Relaxed structures: Cu4ZnCdSi2S4Se4

A uniaxial stress strained Cu4ZnCdSi2S4Se4 along [010]. Positive strain is tensile. Indices refer to the conventional cell of the ordered crystal (P1). The atoms and the rest of the lattice relaxed, so that the only stress is the imposed one.

Cu4ZnCdSi2S4Se4 (P1), relaxed in PBEsol (VASP):
16
Lattice="2.0334 -3.9065 -4.8244 6.59 -0.0013 -0.0018 0.07 -6.0065 4.8264" pbc="T T T"
S 4.204 -3.475 -4.126
Se 7.559 -4.757 -2.83
Si 3.186 -4.344 -2.397
Se 4.303 -6.325 -1.892
Cu 6.542 -6.038 -1.067
Cu 2.242 -0.972 -1.059
S 7.57 -8.005 -0.708
S 3.098 -3.024 -0.694
Zn 3.189 -7.479 0.005
Cd 5.471 -2.522 -0.006
S 6.625 -4.642 0.702
Cu 6.43 -8.914 1.012
Cu 2.147 -3.972 1.113
Se 3.355 -5.886 1.904
Si 5.569 -5.429 2.398
Se 6.721 -7.354 2.819

Cu4ZnCdSi2S4Se4 (P1), -1% uniaxial strain along [010], relaxed in r2SCAN (VASP):
16
Lattice="2.0093 -3.935 -4.8576 6.5649 0.0118 0.0098 0.0662 -6.0697 4.8742" pbc="T T T"
S 4.155 -3.503 -4.132
Se 7.525 -4.784 -2.84
Si 3.158 -4.375 -2.404
Se 4.25 -6.358 -1.893
Cu 6.507 -6.08 -1.062
Cu 2.232 -0.976 -1.056
S 7.526 -8.079 -0.717
S 3.08 -3.061 -0.708
Zn 3.163 -7.538 0.027
Cd 5.46 -2.535 0.011
S 6.582 -4.687 0.74
Cu 6.394 -8.983 1.035
Cu 2.142 -4.001 1.136
Se 3.347 -5.94 1.936
Si 5.545 -5.476 2.432
Se 6.67 -7.403 2.859

Cu4ZnCdSi2S4Se4 (P1), -1% uniaxial strain along [010], relaxed in PBEsol (VASP):
16
Lattice="1.9937 -3.911 -4.8285 6.5241 0.0126 0.0132 0.0675 -6.0337 4.8465" pbc="T T T"
S 4.142 -3.477 -4.125
Se 7.456 -4.757 -2.814
Si 3.141 -4.349 -2.39
Se 4.239 -6.338 -1.883
Cu 2.219 -0.969 -1.051
Cu 6.465 -6.044 -1.045
S 7.471 -8.02 -0.688
S 3.056 -3.029 -0.688
Zn 3.145 -7.497 0.024
Cd 5.422 -2.515 0.014
S 6.549 -4.649 0.722
Cu 6.356 -8.933 1.041
Cu 2.127 -3.978 1.127
Se 3.303 -5.905 1.923
Si 5.507 -5.439 2.423
Se 6.643 -7.371 2.845

Cu4ZnCdSi2S4Se4 (P1), -0.5% uniaxial strain along [010], relaxed in r2SCAN (VASP):
16
Lattice="2.0295 -3.9332 -4.8559 6.5981 0.0046 0.0022 0.0676 -6.0566 4.8643" pbc="T T T"
S 4.186 -3.504 -4.132
Se 7.577 -4.784 -2.85
Si 3.181 -4.374 -2.407
Se 4.282 -6.353 -1.897
Cu 6.548 -6.076 -1.074
Cu 2.244 -0.978 -1.059
S 7.577 -8.072 -0.727
S 3.1 -3.06 -0.711
Zn 3.188 -7.531 0.019
Cd 5.484 -2.539 0
S 6.619 -4.683 0.729
Cu 6.43 -8.973 1.019
Cu 2.152 -3.999 1.131
Se 3.374 -5.932 1.927
Si 5.576 -5.471 2.42
Se 6.709 -7.394 2.845

Cu4ZnCdSi2S4Se4 (P1), -0.5% uniaxial strain along [010], relaxed in PBEsol (VASP):
16
Lattice="2.0136 -3.9088 -4.8265 6.5571 0.0056 0.0057 0.0688 -6.0201 4.8364" pbc="T T T"
S 4.173 -3.476 -4.125
Se 7.508 -4.757 -2.822
Si 3.164 -4.346 -2.394
Se 4.271 -6.331 -1.887
Cu 6.504 -6.041 -1.056
Cu 2.23 -0.971 -1.055
S 7.521 -8.012 -0.698
S 3.077 -3.027 -0.691
Zn 3.167 -7.488 0.015
Cd 5.447 -2.518 0.004
S 6.587 -4.645 0.712
Cu 6.393 -8.924 1.027
Cu 2.137 -3.975 1.12
Se 3.329 -5.896 1.914
Si 5.538 -5.434 2.41
Se 6.682 -7.363 2.832

Cu4ZnCdSi2S4Se4 (P1), +0.5% uniaxial strain along [010], relaxed in r2SCAN (VASP):
16
Lattice="2.069 -3.9295 -4.8521 6.6644 -0.0095 -0.0126 0.0703 -6.0311 4.8451" pbc="T T T"
S 4.246 -3.503 -4.133
Se 7.681 -4.785 -2.868
Si 3.225 -4.371 -2.413
Se 4.346 -6.341 -1.904
Cu 6.628 -6.07 -1.097
Cu 2.269 -0.983 -1.065
S 7.677 -8.059 -0.748
S 3.141 -3.059 -0.715
Zn 3.234 -7.516 0.001
Cd 5.533 -2.544 -0.022
S 6.695 -4.675 0.709
Cu 6.501 -8.955 0.988
Cu 2.172 -3.997 1.123
Se 3.428 -5.917 1.909
Si 5.639 -5.461 2.395
Se 6.789 -7.378 2.818

Cu4ZnCdSi2S4Se4 (P1), +0.5% uniaxial strain along [010], relaxed in PBEsol (VASP):
16
Lattice="2.053 -3.9042 -4.8223 6.623 -0.0082 -0.0091 0.0713 -5.9932 4.8167" pbc="T T T"
S 4.235 -3.474 -4.126
Se 7.611 -4.757 -2.838
Si 3.209 -4.342 -2.401
Se 4.334 -6.319 -1.896
Cu 6.58 -6.035 -1.078
Cu 2.254 -0.973 -1.062
S 7.619 -7.998 -0.718
S 3.119 -3.022 -0.697
Zn 3.211 -7.469 -0.003
Cd 5.496 -2.525 -0.015
S 6.663 -4.638 0.693
Cu 6.466 -8.904 0.998
Cu 2.156 -3.969 1.106
Se 3.382 -5.877 1.895
Si 5.6 -5.424 2.386
Se 6.76 -7.346 2.807

Cu4ZnCdSi2S4Se4 (P1), +1% uniaxial strain along [010], relaxed in r2SCAN (VASP):
16
Lattice="2.0883 -3.9275 -4.85 6.6976 -0.0162 -0.0196 0.0716 -6.0186 4.8356" pbc="T T T"
S 4.276 -3.502 -4.133
Se 7.732 -4.785 -2.876
Si 3.247 -4.37 -2.416
Se 4.377 -6.336 -1.908
Cu 6.666 -6.068 -1.107
Cu 2.282 -0.984 -1.067
S 7.726 -8.053 -0.758
S 3.161 -3.058 -0.717
Zn 3.256 -7.507 -0.007
Cd 5.556 -2.547 -0.033
S 6.732 -4.671 0.698
Cu 6.538 -8.945 0.975
Cu 2.181 -3.995 1.117
Se 3.455 -5.909 1.901
Si 5.671 -5.456 2.383
Se 6.828 -7.37 2.806

Cu4ZnCdSi2S4Se4 (P1), +1% uniaxial strain along [010], relaxed in PBEsol (VASP):
16
Lattice="2.0722 -3.9018 -4.82 6.6559 -0.0149 -0.0162 0.0725 -5.9802 4.8071" pbc="T T T"
S 4.265 -3.473 -4.126
Se 7.662 -4.756 -2.845
Si 3.231 -4.34 -2.404
Se 4.365 -6.313 -1.899
Cu 6.619 -6.032 -1.089
Cu 2.265 -0.974 -1.066
S 7.668 -7.99 -0.727
S 3.139 -3.02 -0.699
Zn 3.233 -7.46 -0.012
Cd 5.52 -2.528 -0.025
S 6.7 -4.634 0.683
Cu 6.503 -8.895 0.985
Cu 2.165 -3.966 1.1
Se 3.408 -5.868 1.886
Si 5.631 -5.419 2.374
Se 6.799 -7.338 2.795

Cu4ZnCdSi2S4Se4 (P1), +1% uniaxial strain along [010], other dimensions held, relaxed in r2SCAN (VASP):
16
Lattice="2.0698 -3.9314 -4.854 6.6976 -0.0025 -0.0052 0.0697 -6.0436 4.8546" pbc="T T T"
S 4.261 -3.503 -4.131
Se 7.718 -4.783 -2.859
Si 3.234 -4.375 -2.412
Se 4.362 -6.345 -1.899
Cu 6.653 -6.073 -1.087
Cu 2.277 -0.983 -1.068
S 7.707 -8.065 -0.733
S 3.152 -3.061 -0.711
Zn 3.244 -7.525 0.007
Cd 5.55 -2.543 -0.019
S 6.722 -4.674 0.721
Cu 6.523 -8.965 1.005
Cu 2.173 -4.004 1.127
Se 3.447 -5.921 1.92
Si 5.664 -5.464 2.408
Se 6.818 -7.382 2.835

Cu4ZnCdSi2S4Se4 (P1), +1% uniaxial strain along [010], other dimensions held, relaxed in PBEsol (VASP):
16
Lattice="2.0538 -3.9066 -4.8246 6.6559 -0.0014 -0.0018 0.0707 -6.0064 4.8265" pbc="T T T"
S 4.251 -3.474 -4.124
Se 7.647 -4.755 -2.829
Si 3.218 -4.346 -2.399
Se 4.349 -6.324 -1.891
Cu 6.604 -6.038 -1.071
Cu 2.261 -0.973 -1.064
S 7.648 -8.004 -0.704
S 3.13 -3.025 -0.692
Zn 3.218 -7.48 0.002
Cd 5.515 -2.523 -0.011
S 6.691 -4.638 0.704
Cu 6.488 -8.915 1.014
Cu 2.158 -3.978 1.111
Se 3.4 -5.884 1.906
Si 5.624 -5.428 2.398
Se 6.79 -7.351 2.823
